Relaxed structures from a DFT study of Nb on Sn's site in SnO (P4/nmm)

They can include metastable forms and reference structures, such as a clean host or a free molecule. Learned potentials proposed many of the starting structures, and made any amorphous part.

A periodic cell (NbO24Sn23, charge +3), relaxed in r2SCAN+rVV10:
48
Lattice="7.5891 -3.7946 4.7668 3.7946 7.5891 -4.7668 -3.7946 7.5891 4.7668" pbc="T T T"
Sn 2.884 2.875 -1.151
Sn 2.912 6.744 -1.16
Sn 6.541 6.693 -1.127
Sn 2.906 10.346 -1.145
O 2.836 4.783 -0.094
O 0.993 6.706 -0.095
O 0.966 10.373 -0.071
O 4.71 2.801 -0.004
O 8.557 2.915 0.002
O 6.574 4.771 -0.031
O 4.707 6.654 0.078
O 2.864 8.548 0.077
O 6.614 8.513 0.077
O 4.735 10.428 0.066
O 2.746 0.931 0.17
O 0.982 2.767 0.17
O 0.941 14.32 0.173
Nb 0.941 0.952 0.926
Sn 4.703 4.737 1.148
Sn 0.988 4.875 1.118
Sn 0.917 8.527 1.13
Sn 0.975 12.208 1.14
Sn 4.842 0.956 1.183
Sn 8.424 4.781 1.162
Sn 4.73 8.537 1.248
Sn 6.623 2.86 3.55
Sn 6.619 -0.89 3.61
Sn 2.772 2.763 3.63
Sn -0.891 6.611 3.62
Sn 6.603 6.609 3.593
Sn 2.887 6.665 3.604
Sn 2.848 10.428 3.606
Sn 6.6 10.384 3.629
O 4.718 -0.951 4.676
O 6.717 0.965 4.738
O 4.699 2.783 4.682
O -0.961 4.709 4.704
O 2.825 4.708 4.67
O 6.598 4.708 4.735
O 0.959 6.687 4.739
O 6.691 8.525 4.748
O 4.746 6.651 4.801
O 2.91 8.569 4.801
O 6.746 -2.807 4.92
Sn 4.759 0.944 5.889
Sn 4.713 4.707 5.878
Sn 0.971 4.755 5.882
Sn 4.786 8.557 5.925

A periodic cell (NbO24Sn23, charge +1), relaxed in r2SCAN+rVV10:
48
Lattice="7.5891 -3.7946 4.7668 3.7946 7.5891 -4.7668 -3.7946 7.5891 4.7668" pbc="T T T"
Sn 2.89 2.89 -1.15
Sn 2.897 6.714 -1.195
Sn 6.564 6.663 -1.192
Sn 2.903 10.378 -1.206
O 4.726 2.809 0.017
O 8.571 2.882 0.007
O 6.605 4.734 0.024
O 2.838 4.75 -0.029
O 4.728 6.644 0.029
O 0.97 6.68 -0.024
O 2.869 8.558 0.02
O 0.955 10.406 -0.026
O 2.814 0.929 0.09
O 0.978 2.809 0.105
O 0.953 14.267 0.081
Nb 0.962 0.943 0.786
Sn 0.952 8.542 1.146
Sn 4.814 0.951 1.185
Sn 4.728 4.749 1.176
Sn 0.982 4.833 1.154
Sn 8.476 4.77 1.171
Sn 4.764 8.551 1.154
Sn 0.979 12.254 1.15
Sn 2.817 2.797 3.545
Sn 6.604 -0.902 3.602
Sn 6.642 2.862 3.6
Sn -0.884 6.59 3.605
Sn 6.637 6.615 3.611
Sn 2.901 6.657 3.616
Sn 2.854 10.439 3.634
Sn 6.595 10.382 3.593
O 4.749 -0.956 4.722
O 2.85 0.93 4.746
O 4.745 2.814 4.733
O 2.865 4.747 4.713
O 0.973 6.669 4.75
O 6.678 8.54 4.744
O 6.713 -2.828 4.839
O 6.695 0.947 4.758
O 0.969 2.859 4.752
O -0.942 4.74 4.756
O 6.629 4.728 4.764
O 4.772 6.656 4.798
O 2.898 8.562 4.811
Sn 4.741 0.943 5.89
Sn 0.991 4.739 5.892
Sn 4.73 4.711 5.906
Sn 4.793 8.552 5.935

A periodic cell (NbO24Sn23, charge +1, atomic moments summing to 1.4 μB), relaxed in r2SCAN+rVV10:
48
Lattice="7.5891 -3.7946 4.7668 3.7946 7.5891 -4.7668 -3.7946 7.5891 4.7668" pbc="T T T"
Sn 2.922 6.723 -1.163
Sn 6.575 6.695 -1.15
Sn 2.927 10.377 -1.154
Sn 2.845 2.824 -1.14
O 2.856 4.764 -0.088
O 1 6.685 -0.071
O 0.975 10.401 -0.074
O 4.728 2.805 -0.015
O 8.561 2.879 -0.013
O 6.605 4.758 -0.032
O 2.798 0.928 0.101
O 0.978 2.803 0.1
O 4.735 6.648 0.068
O 6.635 8.529 0.054
O 2.885 8.555 0.058
O 4.764 10.442 0.058
O 0.948 14.263 0.073
Nb 0.939 0.936 0.975
Sn 4.726 4.728 1.143
Sn 0.993 4.812 1.122
Sn 8.491 4.767 1.136
Sn 0.944 8.54 1.137
Sn 0.973 12.269 1.117
Sn 4.793 0.948 1.174
Sn 4.761 8.549 1.236
Sn 6.655 -0.934 3.62
Sn 2.804 2.791 3.598
Sn 6.651 2.854 3.566
Sn -0.928 6.644 3.629
Sn 6.633 6.617 3.582
Sn 2.877 6.657 3.602
Sn 2.848 10.423 3.603
Sn 6.638 10.427 3.621
O 4.735 -0.938 4.699
O 6.704 0.962 4.74
O 4.729 2.811 4.706
O -0.929 4.724 4.722
O 2.846 4.73 4.704
O 6.629 4.722 4.737
O 0.966 6.674 4.746
O 6.674 8.528 4.723
O 6.692 -2.823 4.829
O 4.76 6.646 4.777
O 2.893 8.553 4.794
Sn 4.771 0.959 5.893
Sn 4.742 4.719 5.894
Sn 0.985 4.763 5.905
Sn 4.786 8.542 5.915

A periodic cell (NbO24Sn23, charge -1), relaxed in r2SCAN+rVV10:
48
Lattice="7.5891 -3.7946 4.7668 3.7946 7.5891 -4.7668 -3.7946 7.5891 4.7668" pbc="T T T"
Sn 2.972 10.307 -1.27
Sn 6.568 6.644 -1.183
Sn 2.905 6.678 -1.214
Sn 2.853 2.851 -1.071
O 4.734 2.824 0.039
O 8.573 2.862 -0.002
O 2.822 4.725 0.041
O 6.626 4.72 0.04
O 10.458 4.737 0.037
O 4.723 6.61 0.03
O 8.539 6.631 -0.005
O 0.954 6.681 -0.028
O 2.88 8.525 0.007
O 6.628 8.498 0.023
O 0.981 10.408 -0.022
O 4.743 10.44 0.052
O 0.922 14.283 0.131
O 2.763 0.957 0.206
O 0.936 2.802 0.156
Nb 0.861 0.955 0.897
Sn 0.954 4.839 1.19
Sn 4.738 4.757 1.209
Sn 8.497 4.763 1.204
Sn 4.759 8.54 1.215
Sn 0.976 8.553 1.155
Sn 0.998 12.258 1.179
Sn 4.812 0.97 1.254
Sn 6.575 10.36 3.549
Sn 6.575 -0.921 3.578
Sn 2.782 2.782 3.563
Sn 6.623 2.861 3.614
Sn 6.655 6.624 3.611
Sn 2.86 6.658 3.612
Sn 2.842 10.421 3.629
Sn -0.921 6.628 3.684
O 2.822 4.765 4.743
O 6.664 0.953 4.759
O 4.719 2.836 4.79
O 6.624 4.74 4.781
O -0.93 4.771 4.802
O 0.956 6.727 4.789
O 4.754 6.67 4.786
O 6.68 8.53 4.759
O 2.888 8.569 4.825
Sn 4.75 0.955 5.931
Sn 4.718 4.75 5.925
Sn 0.977 4.764 5.957
Sn 4.792 8.56 5.956

A periodic cell (NbO24Sn23, charge -1, atomic moments summing to 1.3 μB), relaxed in r2SCAN+rVV10:
48
Lattice="7.5891 -3.7946 4.7668 3.7946 7.5891 -4.7668 -3.7946 7.5891 4.7668" pbc="T T T"
Sn 2.921 6.746 -1.281
Sn 2.953 10.332 -1.282
Sn 6.546 6.717 -1.245
Sn 2.843 2.831 -1.091
O 4.753 2.817 0.014
O 8.53 2.841 0.035
O 2.844 4.697 0.021
O 6.619 4.74 -0.004
O 4.721 6.637 -0.008
O 0.96 6.676 -0.002
O 6.632 8.539 -0.001
O 2.849 8.552 -0.009
O 0.962 10.431 -0.045
O 0.936 2.78 0.105
O 10.377 4.738 0.058
O 0.919 14.278 0.083
O 2.841 0.932 0.159
Nb 0.869 0.94 0.972
Sn 0.963 8.554 1.137
Sn 4.781 0.954 1.2
Sn 0.984 4.805 1.161
Sn 4.741 4.756 1.162
Sn 8.483 4.782 1.167
Sn 4.747 8.544 1.159
Sn 0.994 12.28 1.152
Sn 2.77 2.769 3.506
Sn 6.597 -0.938 3.615
Sn 6.655 2.853 3.603
Sn 2.862 6.635 3.619
Sn 6.639 6.644 3.611
Sn 2.848 10.433 3.628
Sn 6.581 10.407 3.628
Sn -0.923 6.652 3.672
O 6.69 0.944 4.746
O 4.765 2.822 4.743
O 2.845 4.746 4.745
O 4.742 -0.915 4.754
O 0.945 2.856 4.764
O -0.931 4.792 4.794
O 6.638 4.752 4.754
O 4.748 6.643 4.782
O 0.978 6.671 4.78
O 2.87 8.542 4.785
O 6.644 8.538 4.781
Sn 4.752 0.963 5.907
Sn 0.972 4.738 5.922
Sn 4.72 4.708 5.899
Sn 4.753 8.528 5.966

A periodic cell (NbO24Sn23, charge -3), relaxed in r2SCAN+rVV10:
48
Lattice="7.5891 -3.7946 4.7668 3.7946 7.5891 -4.7668 -3.7946 7.5891 4.7668" pbc="T T T"
Sn 3.176 6.976 -1.663
Sn 3.128 10.167 -1.681
Sn 6.59 6.639 -1.242
Sn 2.88 2.874 -1.048
O 4.711 6.628 -0.075
O 2.805 8.545 -0.149
O 0.891 2.78 0.053
O 4.788 2.796 0.083
O 8.502 2.854 0.077
O 6.607 4.713 0.071
O 8.492 6.627 0.065
O 0.924 14.297 0.105
O 2.844 0.96 0.188
O 2.826 4.561 0.197
O 10.365 4.728 0.156
O 0.773 6.6 0.197
O 0.82 10.5 0.22
Nb 0.912 0.956 0.963
Sn 4.705 8.569 1.038
Sn 0.999 8.54 1.123
Sn 4.809 0.948 1.246
Sn 0.953 4.772 1.204
Sn 4.686 4.803 1.231
Sn 8.437 4.776 1.25
Sn 1.034 12.307 1.246
Sn 2.471 2.426 3.052
Sn 6.529 -0.963 3.66
Sn 6.653 2.833 3.698
Sn -0.902 6.607 3.715
Sn 2.897 6.609 3.682
Sn 6.728 6.701 3.69
Sn 2.837 10.428 3.687
Sn 6.578 10.431 3.695
O 0.928 2.856 4.639
O 2.82 0.923 4.7
O 6.691 4.796 4.723
O 6.613 0.843 4.774
O 0.973 6.706 4.8
O 4.844 6.7 4.787
O 2.895 8.525 4.823
O 4.936 2.868 4.92
O -0.934 4.918 4.949
O 2.898 4.925 4.931
O 6.65 8.644 4.863
Sn 4.685 1.014 5.938
Sn 0.999 4.671 5.902
Sn 4.767 4.726 5.932
Sn 4.777 8.54 6.033

A periodic cell (NbO24Sn23, charge -3, atomic moments summing to 1.4 μB), relaxed in r2SCAN+rVV10:
48
Lattice="7.5891 -3.7946 4.7668 3.7946 7.5891 -4.7668 -3.7946 7.5891 4.7668" pbc="T T T"
Sn 3.151 10.141 -1.655
Sn 3.125 6.914 -1.637
Sn 6.614 6.649 -1.229
Sn 2.842 2.855 -1.057
O 4.717 6.632 -0.098
O 2.807 8.533 -0.136
O 0.878 2.778 0.008
O 8.5 2.851 0.047
O 6.625 4.742 -0.009
O 8.491 6.627 0.03
O 4.802 2.816 0.054
O 10.372 4.734 0.089
O 0.828 10.504 0.147
O 0.916 14.301 0.07
O 2.828 0.963 0.181
O 2.823 4.55 0.206
O 0.765 6.61 0.19
Nb 0.886 0.974 1.044
Sn 0.977 8.56 1.105
Sn 4.711 8.561 1.053
Sn 4.809 0.952 1.211
Sn 0.941 4.767 1.191
Sn 4.697 4.788 1.197
Sn 8.457 4.765 1.191
Sn 1.02 12.316 1.195
Sn 2.549 2.525 3.118
Sn 6.571 -0.974 3.616
Sn 2.837 10.422 3.643
Sn 6.649 2.828 3.69
Sn -0.931 6.64 3.711
Sn 2.884 6.605 3.659
Sn 6.695 6.706 3.657
Sn 6.602 10.442 3.665
O 0.943 2.863 4.646
O 2.832 0.939 4.695
O 6.666 4.803 4.698
O 6.619 0.837 4.769
O 0.977 6.7 4.79
O 4.812 6.693 4.771
O 2.882 8.526 4.787
O 6.631 8.635 4.832
O 4.932 2.853 4.931
O -0.929 4.911 4.919
O 2.887 4.884 4.888
Sn 4.716 0.992 5.933
Sn 0.994 4.694 5.892
Sn 4.76 4.733 5.917
Sn 4.767 8.541 6.006

A periodic cell (NbO24Sn23, charge -2, atomic moments summing to 0.6 μB), relaxed in r2SCAN+rVV10:
48
Lattice="7.5891 -3.7946 4.7668 3.7946 7.5891 -4.7668 -3.7946 7.5891 4.7668" pbc="T T T"
Sn 3.116 6.917 -1.56
Sn 3.134 10.139 -1.604
Sn 6.607 6.634 -1.203
Sn 2.873 2.86 -1.034
O 4.717 6.629 -0.067
O 2.818 8.539 -0.108
O 6.617 4.732 0.017
O 8.492 6.627 0.037
O 0.89 2.779 0.08
O 4.796 2.799 0.07
O 8.512 2.85 0.062
O 10.371 4.731 0.148
O 0.807 6.629 0.15
O 0.852 10.475 0.12
O 0.916 14.304 0.15
O 2.832 4.583 0.176
O 2.824 0.975 0.252
Nb 0.88 0.968 0.982
Sn 0.966 8.56 1.123
Sn 4.726 8.558 1.069
Sn 4.835 0.957 1.244
Sn 0.962 4.807 1.195
Sn 4.694 4.782 1.222
Sn 8.438 4.767 1.219
Sn 1.025 12.266 1.203
Sn 2.524 2.495 3.136
Sn 6.558 -0.948 3.65
Sn 6.638 2.844 3.694
Sn -0.917 6.639 3.739
Sn 2.888 6.616 3.664
Sn 6.69 6.685 3.657
Sn 2.841 10.416 3.66
Sn 6.587 10.422 3.69
O 2.832 0.934 4.702
O 0.942 2.858 4.662
O 6.656 4.798 4.727
O 6.638 0.855 4.788
O 0.97 6.723 4.804
O 4.814 6.696 4.782
O 2.896 8.531 4.813
O 6.653 8.617 4.838
O 4.918 2.85 4.928
O -0.934 4.897 4.908
O 2.873 4.893 4.884
Sn 4.713 1.002 5.941
Sn 0.995 4.696 5.895
Sn 4.738 4.726 5.928
Sn 4.774 8.529 6.015

A periodic cell (NbO24Sn23, charge -2, atomic moments summing to 1.9 μB), relaxed in r2SCAN+rVV10:
48
Lattice="7.5891 -3.7946 4.7668 3.7946 7.5891 -4.7668 -3.7946 7.5891 4.7668" pbc="T T T"
Sn 3.242 7.056 -1.614
Sn 2.834 10.45 -1.25
Sn 6.646 6.622 -1.21
Sn 2.837 2.879 -1.06
O 4.749 6.635 -0.051
O 2.821 8.556 -0.056
O 0.878 2.771 0.045
O 6.631 4.714 0.035
O 0.955 10.493 0.028
O 2.846 0.945 0.118
O 4.774 2.821 0.058
O 8.528 2.83 0.083
O 10.409 4.712 0.105
O 8.523 6.621 0.051
O 2.811 4.575 0.197
O 0.752 6.629 0.215
Nb 0.938 0.935 1.016
Sn 4.729 8.533 1.118
Sn 4.77 0.955 1.229
Sn 0.936 4.766 1.191
Sn 4.689 4.771 1.194
Sn 8.477 4.759 1.217
Sn 0.957 8.521 1.153
Sn 1.019 12.321 1.189
Sn 2.467 2.469 3.189
Sn 6.59 -0.981 3.645
Sn 6.657 6.694 3.643
Sn 6.661 2.848 3.685
Sn -0.901 6.646 3.661
Sn 2.864 6.625 3.685
Sn 2.844 10.413 3.681
Sn 6.613 10.422 3.687
O 2.85 0.933 4.714
O 0.925 2.835 4.698
O 6.662 4.844 4.741
O 6.63 0.856 4.75
O -0.905 4.778 4.797
O 2.874 4.849 4.847
O -2.81 6.654 4.822
O 0.948 6.673 4.831
O 4.778 6.7 4.779
O 4.91 2.861 4.879
O 2.859 8.529 4.856
O 6.664 8.58 4.863
Sn 4.735 1.005 5.907
Sn 1.027 4.702 5.912
Sn 4.738 4.717 5.912
Sn 4.767 8.531 6.028

A periodic cell (NbO24Sn23, atomic moments summing to 0.8 μB), relaxed in r2SCAN+rVV10:
48
Lattice="7.5891 -3.7946 4.7668 3.7946 7.5891 -4.7668 -3.7946 7.5891 4.7668" pbc="T T T"
Sn 2.925 6.721 -1.221
Sn 6.562 6.696 -1.213
Sn 2.942 10.361 -1.227
Sn 2.847 2.847 -1.132
O 0.966 10.411 -0.056
O 4.735 2.815 -0.006
O 2.856 4.743 -0.038
O 6.623 4.735 -0.002
O 4.739 6.633 0.023
O 0.978 6.678 -0.037
O 6.648 8.527 0
O 2.872 8.551 0.014
O 0.95 14.252 0.044
O 2.801 0.933 0.079
O 0.964 2.809 0.072
Nb 0.924 0.933 0.917
Sn 0.985 4.798 1.125
Sn 8.509 4.771 1.134
Sn 0.961 8.547 1.137
Sn 0.99 12.28 1.115
Sn 4.776 0.956 1.175
Sn 4.74 4.741 1.159
Sn 4.767 8.546 1.171
Sn 2.802 2.787 3.541
Sn 6.626 -0.924 3.607
Sn 6.65 2.862 3.585
Sn -0.917 6.632 3.627
Sn 6.643 6.624 3.589
Sn 2.878 6.655 3.607
Sn 2.851 10.43 3.617
Sn 6.624 10.407 3.604
O 4.752 -0.94 4.721
O 6.686 0.96 4.736
O 4.752 2.827 4.736
O -0.919 4.748 4.746
O 6.634 4.738 4.75
O 2.856 4.756 4.719
O 6.664 8.529 4.735
O 6.686 -2.832 4.785
O 0.973 2.856 4.778
O 0.97 6.678 4.755
O 4.763 6.651 4.775
O 2.885 8.557 4.801
O 4.773 10.451 4.76
Sn 4.762 0.954 5.896
Sn 4.733 4.718 5.906
Sn 0.988 4.751 5.906
Sn 4.786 8.542 5.934

A periodic cell (NbO24Sn23, atomic moments summing to 2 μB), relaxed in r2SCAN+rVV10:
48
Lattice="7.5891 -3.7946 4.7668 3.7946 7.5891 -4.7668 -3.7946 7.5891 4.7668" pbc="T T T"
Sn 2.906 6.704 -1.22
Sn 6.587 6.706 -1.206
Sn 2.912 10.391 -1.212
Sn 2.866 2.807 -1.109
O 0.978 10.429 -0.066
O 4.768 2.826 0.003
O 8.526 2.845 0.011
O 2.865 4.729 -0.042
O 6.625 4.764 -0.044
O 0.998 6.668 -0.046
O 4.734 6.654 0.004
O 2.865 8.555 -0.01
O 6.636 8.552 0.014
O 2.886 0.929 0.126
O 0.968 2.779 0.077
O 10.376 4.751 0.063
Nb 0.903 0.938 0.99
Sn 0.996 4.791 1.137
Sn 4.757 4.756 1.139
Sn 8.494 4.776 1.142
Sn 0.967 8.546 1.125
Sn 0.985 12.295 1.128
Sn 4.792 0.945 1.176
Sn 4.753 8.555 1.166
Sn 2.813 2.797 3.534
Sn 6.629 -0.949 3.625
Sn 6.671 2.847 3.568
Sn 2.869 6.635 3.594
Sn 6.644 6.635 3.587
Sn -0.91 6.669 3.648
Sn 2.85 10.428 3.604
Sn 6.604 10.435 3.637
O 4.73 -0.903 4.721
O 6.708 0.949 4.734
O 4.762 2.82 4.693
O 2.86 4.722 4.719
O 6.655 4.737 4.729
O -0.927 4.76 4.742
O 0.956 2.854 4.759
O 0.991 6.648 4.76
O 4.758 6.632 4.76
O -2.849 6.696 4.817
O 2.879 8.531 4.758
O 6.659 8.54 4.75
Sn 4.763 0.979 5.883
Sn 0.992 4.735 5.9
Sn 4.751 4.711 5.884
Sn 4.754 8.518 5.926

A periodic cell (NbO24Sn23, charge +2, atomic moments summing to 0.7 μB), relaxed in r2SCAN+rVV10:
48
Lattice="7.5891 -3.7946 4.7668 3.7946 7.5891 -4.7668 -3.7946 7.5891 4.7668" pbc="T T T"
Sn 2.888 2.875 -1.155
Sn 2.906 6.732 -1.163
Sn 2.892 10.377 -1.154
Sn 6.557 6.679 -1.143
O 2.839 4.77 -0.08
O 0.987 6.689 -0.068
O 4.717 2.799 0.003
O 8.558 2.901 -0.001
O 6.582 4.756 -0.013
O 6.624 8.522 0.042
O 0.951 10.389 -0.049
O 4.748 10.445 0.029
O 2.792 0.918 0.129
O 0.997 2.787 0.135
O 4.718 6.657 0.07
O 2.871 8.56 0.059
O 0.935 14.297 0.117
Nb 0.956 0.946 0.861
Sn 0.992 4.854 1.136
Sn 0.935 8.531 1.144
Sn 0.962 12.235 1.138
Sn 4.835 0.948 1.176
Sn 4.71 4.739 1.156
Sn 8.444 4.773 1.164
Sn 4.746 8.554 1.217
Sn 6.609 -0.895 3.607
Sn 2.805 2.79 3.601
Sn 6.639 2.859 3.568
Sn -0.889 6.605 3.609
Sn 6.62 6.605 3.595
Sn 2.899 6.659 3.603
Sn 2.845 10.431 3.611
Sn 6.585 10.383 3.603
O 4.726 -0.946 4.699
O 6.712 0.953 4.749
O 4.728 2.797 4.702
O -0.959 4.73 4.732
O 2.856 4.724 4.692
O 6.617 4.711 4.746
O 0.973 6.673 4.734
O 6.676 8.534 4.728
O 4.764 6.649 4.799
O 2.908 8.562 4.795
O 6.724 -2.804 4.891
Sn 4.752 0.951 5.889
Sn 4.732 4.71 5.893
Sn 0.983 4.751 5.879
Sn 4.787 8.552 5.923

A periodic cell (NbO50Sn49, charge +1), relaxed in r2SCAN+rVV10:
100
Lattice="0 -11.3837 4.7668 -7.5891 3.7946 9.5336 -11.3837 3.7946 -4.7668" pbc="T T T"
Sn -12.333 -0.929 -1.158
Sn -8.544 -0.933 -1.154
Sn -12.296 2.893 -1.211
Sn -8.579 2.902 -1.212
O -12.315 -2.863 -0.014
O -8.561 -2.861 -0.003
O -4.743 -2.848 0.023
O -6.667 -0.961 0.012
O -10.44 -0.943 0.007
O -2.847 -0.936 -0.008
O -4.772 0.946 0.004
O -12.329 0.968 -0.035
O -8.553 0.966 -0.038
O -14.233 2.863 -0.037
O -10.435 2.86 -0.026
O -10.431 -4.8 0.067
Nb -10.434 -6.649 0.762
Sn -14.217 0.972 1.125
Sn -10.442 0.979 1.131
Sn -6.688 0.977 1.139
Sn -14.234 4.743 1.11
Sn -6.579 -6.645 1.183
Sn -10.443 -2.796 1.178
Sn -6.647 -2.845 1.174
Sn -2.842 -2.85 1.175
Sn -2.916 0.945 1.179
Sn -12.287 -4.792 3.549
Sn -4.767 -8.543 3.606
Sn -1.006 -8.496 3.6
Sn -8.58 -4.785 3.553
Sn -4.729 -4.747 3.602
Sn -12.332 -0.952 3.596
Sn -8.537 -0.957 3.596
Sn -4.745 -0.957 3.594
Sn -16.127 2.819 3.608
Sn -12.347 2.845 3.613
Sn -8.535 2.844 3.59
O -6.653 -8.519 4.737
O -14.22 -4.76 4.715
O -10.438 -4.75 4.747
O -6.635 -4.756 4.713
O -12.32 -2.859 4.721
O -8.549 -2.859 4.731
O -4.737 -2.853 4.741
O -6.643 -0.958 4.749
O -8.534 0.946 4.747
O -4.756 0.946 4.737
O -10.441 2.839 4.747
O -6.635 2.842 4.741
O -0.902 -10.442 4.84
O -2.843 -8.57 4.758
O -12.336 -6.642 4.756
O -8.542 -6.631 4.752
O -4.721 -6.649 4.755
O -2.827 -4.749 4.764
O -14.219 -0.963 4.751
O -10.436 -0.938 4.756
O -16.123 0.924 4.753
O -12.341 0.947 4.771
O -14.247 2.84 4.784
O -16.145 4.747 4.765
O -12.344 4.74 4.78
O -18.022 6.681 4.835
Sn -10.434 -6.637 5.908
Sn -6.643 -6.632 5.894
Sn -2.849 -6.638 5.923
Sn -14.2 -2.878 5.87
Sn -10.434 -2.856 5.89
Sn -6.655 -2.874 5.88
Sn -14.232 0.926 5.908
Sn -10.43 0.946 5.896
Sn -6.638 0.94 5.888
Sn -14.23 4.733 5.937
Sn -18.021 4.684 5.951
Sn -4.742 -8.54 8.348
Sn -16.066 -4.803 8.367
Sn -12.309 -4.752 8.381
Sn -8.536 -4.768 8.362
Sn -4.732 -4.763 8.35
Sn -8.529 -0.974 8.377
Sn -16.069 -0.9 8.369
Sn -12.303 -0.948 8.392
Sn -12.365 2.837 8.389
Sn -8.594 2.784 8.368
O -8.539 -6.653 9.529
O -4.729 -6.655 9.509
O -10.429 -4.762 9.54
O -6.631 -4.764 9.503
O -14.23 -4.728 9.534
O -8.531 -2.868 9.524
O -14.229 -0.973 9.532
O -8.515 0.952 9.533
O -16.169 -2.855 9.607
O -12.303 -2.848 9.552
O -6.637 -0.975 9.552
O -10.411 -0.95 9.556
Sn -10.432 -6.66 10.675
Sn -6.628 -6.656 10.667
Sn -10.408 -2.862 10.69
Sn -6.633 -2.886 10.668

A periodic cell (NbO50Sn49, charge +2, atomic moments summing to 0.7 μB), relaxed in r2SCAN+rVV10:
100
Lattice="0 -11.3837 4.7668 -7.5891 3.7946 9.5336 -11.3837 3.7946 -4.7668" pbc="T T T"
Sn -12.323 -0.93 -1.161
Sn -8.546 -0.936 -1.159
Sn -12.293 2.908 -1.144
Sn -8.586 2.919 -1.15
O -8.558 0.993 -0.058
O -12.301 -2.869 -0.017
O -8.57 -2.864 -0.003
O -4.744 -2.842 0.04
O -6.682 -0.96 0.024
O -10.436 -0.933 0.008
O -2.849 -0.924 -0.007
O -12.318 0.994 -0.048
O -4.79 0.955 0.007
O -14.218 2.872 -0.04
O -10.434 2.879 0.034
O -10.424 -4.829 0.109
Nb -10.43 -6.648 0.849
Sn -14.21 0.971 1.131
Sn -10.437 0.976 1.144
Sn -6.696 0.983 1.137
Sn -14.252 4.746 1.134
Sn -6.552 -6.642 1.188
Sn -10.44 -2.778 1.18
Sn -6.652 -2.844 1.174
Sn -2.836 -2.847 1.172
Sn -2.941 0.946 1.183
Sn -4.759 -8.538 3.602
Sn -0.999 -8.507 3.616
Sn -12.279 -4.8 3.62
Sn -8.583 -4.789 3.619
Sn -4.714 -4.744 3.606
Sn -8.542 -0.951 3.603
Sn -4.754 -0.957 3.607
Sn -12.326 -0.947 3.606
Sn -16.121 2.811 3.621
Sn -12.348 2.85 3.632
Sn -8.538 2.853 3.612
O -6.668 -8.503 4.72
O -14.202 -4.769 4.71
O -6.643 -4.761 4.703
O -12.309 -2.882 4.718
O -8.556 -2.881 4.726
O -4.762 0.941 4.746
O -2.839 -8.578 4.76
O -12.331 -6.641 4.831
O -8.546 -6.626 4.821
O -4.706 -6.644 4.759
O -10.435 -4.763 4.814
O -2.807 -4.749 4.775
O -4.729 -2.855 4.758
O -14.203 -0.972 4.769
O -6.653 -0.965 4.761
O -10.435 -0.936 4.768
O -16.113 0.915 4.766
O -8.538 0.949 4.754
O -12.34 0.95 4.782
O -14.249 2.845 4.806
O -10.444 2.846 4.764
O -6.635 2.843 4.755
O -12.351 4.745 4.8
O -16.15 4.753 4.765
O -0.873 -10.437 4.893
O -18.023 6.711 4.884
Sn -6.624 -6.631 5.911
Sn -2.837 -6.639 5.925
Sn -14.199 -2.88 5.881
Sn -6.65 -2.874 5.888
Sn -10.432 -2.843 5.915
Sn -14.227 0.923 5.924
Sn -6.645 0.942 5.901
Sn -10.43 0.953 5.909
Sn -14.232 4.739 5.94
Sn -10.432 -6.636 5.995
Sn -18.015 4.662 5.956
Sn -4.749 -8.544 8.358
Sn -16.064 -4.794 8.387
Sn -12.3 -4.751 8.397
Sn -8.529 -4.777 8.385
Sn -4.722 -4.77 8.37
Sn -8.521 -0.976 8.387
Sn -16.069 -0.908 8.391
Sn -12.294 -0.947 8.405
Sn -12.372 2.838 8.398
Sn -8.589 2.791 8.391
O -4.719 -6.666 9.525
O -6.62 -4.772 9.517
O -14.229 -4.714 9.54
O -8.523 -2.872 9.531
O -14.227 -0.979 9.538
O -8.5 0.96 9.539
O -8.535 -6.654 9.559
O -10.423 -4.766 9.556
O -12.284 -2.845 9.563
O -6.628 -0.985 9.561
O -10.401 -0.942 9.57
O -16.192 -2.856 9.657
Sn -10.433 -6.656 10.696
Sn -6.622 -6.66 10.684
Sn -10.392 -2.865 10.698
Sn -6.625 -2.896 10.679

A periodic cell (NbO24Sn23, charge +2, net moment 1 μB), relaxed in HSE06:
48
Lattice="7.5891 -3.7946 4.7668 3.7946 7.5891 -4.7668 -3.7946 7.5891 4.7668" pbc="T T T"
Sn 2.898 2.88 -1.148
Sn 2.902 6.723 -1.148
Sn 6.561 6.677 -1.129
Sn 2.89 10.383 -1.138
O 2.845 4.766 -0.079
O 0.991 6.685 -0.062
O 4.72 2.799 0.004
O 8.563 2.898 -0.001
O 6.588 4.759 -0.009
O 6.621 8.524 0.035
O 0.954 10.396 -0.042
O 4.748 10.449 0.031
O 2.782 0.918 0.124
O 1.003 2.78 0.125
O 4.719 6.656 0.069
O 2.876 8.56 0.055
O 0.937 14.305 0.118
Nb 0.955 0.949 0.814
Sn 4.717 4.743 1.146
Sn 0.991 4.843 1.117
Sn 0.94 8.533 1.128
Sn 0.962 12.247 1.128
Sn 4.827 0.947 1.165
Sn 8.452 4.77 1.154
Sn 4.75 8.555 1.201
Sn 6.601 -0.893 3.624
Sn 2.806 2.798 3.612
Sn 6.637 2.858 3.584
Sn -0.882 6.6 3.623
Sn 6.621 6.604 3.611
Sn 2.896 6.654 3.615
Sn 2.847 10.434 3.628
Sn 6.59 10.383 3.621
O 4.723 -0.947 4.701
O 4.722 2.797 4.701
O -0.959 4.732 4.733
O 2.851 4.722 4.697
O 6.617 4.709 4.75
O 0.972 6.671 4.736
O 6.672 8.535 4.732
O 6.707 0.952 4.751
O 4.761 6.645 4.798
O 2.9 8.562 4.796
O 6.729 -2.8 4.888
Sn 4.741 0.954 5.876
Sn 4.729 4.71 5.882
Sn 0.982 4.75 5.874
Sn 4.779 8.545 5.912
